Relaxed structures: Pt3Cu

Films of Pt3Cu with (110) faces were cut to different thicknesses. Each has the bulk's composition, and bare surfaces. Indices refer to the conventional cell of the ordered crystal (Pmmm). On the cubic axes of the simpler crystal in which Cu and Pt aren't told apart, (110) is of the type {111}. The in-plane lattice was held at the bulk's, and all atoms relaxed.

Pt3Cu (Pmmm), relaxed in PBE (VASP):
{"group": "Pmmm", "cell": {"a": 2.766, "b": 3.916, "c": 5.485}, "sites": [["Cu", "1h", 0.5, 0.5, 0.5], ["Pt", "1f", 0.5, 0.5, 0], ["Pt", "2q", 0, 0, 0.2559]]}

The (110) surface of Pt3Cu (Pmmm), 4.5 Å film, relaxed in PBE (VASP):
8
Lattice="5.4846 0 0 0 4.7938 0 0 0 15.2589" pbc="T T F"
Pt 0 0.78 6.456
Cu 2.742 0.796 6.512
Pt 1.388 3.218 6.518
Pt 4.096 3.218 6.518
Pt 1.388 1.583 8.741
Pt 4.096 1.583 8.741
Cu 2.742 4.005 8.747
Pt 0 4.021 8.803

The (110) surface of Pt3Cu (Pmmm), 6.8 Å film, relaxed in PBE (VASP):
12
Lattice="5.4846 0 0 0 4.7938 0 0 0 17.5178" pbc="T T F"
Pt 0 0.702 6.46
Cu 2.742 0.704 6.524
Pt 1.396 3.126 6.515
Pt 4.088 3.126 6.515
Pt 1.409 1.603 8.759
Pt 4.075 1.603 8.759
Pt 0 4 8.759
Cu 2.742 4 8.759
Pt 1.396 0.08 11.003
Pt 4.088 0.08 11.003
Cu 2.742 2.501 10.994
Pt 0 2.503 11.058

The (110) surface of Pt3Cu (Pmmm), 9.0 Å film, relaxed in PBE (VASP):
16
Lattice="5.4846 0 0 0 4.7938 0 0 0 19.7767" pbc="T T F"
Pt 0 0.692 6.471
Pt 1.392 3.116 6.518
Pt 4.093 3.116 6.518
Cu 2.742 0.712 6.553
Pt 1.405 1.582 8.785
Pt 4.079 1.582 8.785
Pt 0 3.975 8.758
Cu 2.742 3.973 8.758
Pt 1.405 0.027 10.992
Pt 4.079 0.027 10.992
Pt 0 2.428 11.018
Cu 2.742 2.431 11.019
Cu 2.742 0.898 13.224
Pt 0 0.918 13.306
Pt 1.392 3.288 13.259
Pt 4.093 3.288 13.259
